Mn3CoPdNi (P4mm)

This crystal was built from Fe3CoPdNi (P4mm; itself made from CoFe by substitution) by replacing Fe by Mn.

How was it computed?
Structure relaxed by PBE in the program VASP. Relaxed separately: the machine-learned potential PET-OMat-S.

Computing times, on virtual CPUs of a shared server
Method | k-points | One run
PBE (VASP) | 13×13×5 | 90 s on 6 CPUs
PET-OMat-S | n/a | under 1 s on 1 CPU
One run is the wall time to compute the 6-atom cell from scratch, at fixed geometry with those k-points, plus any analysis of its bands, orbitals and charges, which differs between methods.

The density of states is a broadened average over interpolated bands, and can be 20% or more from the value at the Fermi level itself. The formation energy's elemental references include antiferromagnetic fcc Mn. Bulk Mn3CoPdNi was computed with parallel spins. At its relaxed geometry under PBE, the lower of two antiparallel starts ends within 15 meV per magnetic atom, so the true order is left open.

Where are the atoms?
data_Mn3CoPdNi
_symmetry_space_group_name_H-M 'P4mm'
_symmetry_Int_Tables_number 99
_cell_length_a 2.967
_cell_length_b 2.967
_cell_length_c 8.977
_cell_angle_alpha 90
_cell_angle_beta 90
_cell_angle_gamma 90
loop_
_atom_site_label
_atom_site_fract_x
_atom_site_fract_y
_atom_site_fract_z
Mn1 0 0 0.9963
Mn2 0 0 0.3158
Mn3 0 0 0.6871
Co1 0.5 0.5 0.8418
Ni1 0.5 0.5 0.1586
Pd1 0.5 0.5 0.5003

What does the calculation predict?
Property | PBE | PET-OMat-S
Formation energy (eV/atom) | −0.076 | −0.091
Spin moment per atom (μB) | 2.27 | n/a
Volume per atom (Å³) | 13.18 | 13.05
Bulk modulus (GPa) | n/a | 160
Density of states at E_F (states/eV per atom) | 0.48 | n/a

It has no band gap in PBE, and the states at the Fermi level are mainly Mn d and Ni d.

What is known of its stability?
At 0 K, PET-OMat-S finds no imaginary vibration in a supercell of 24 atoms.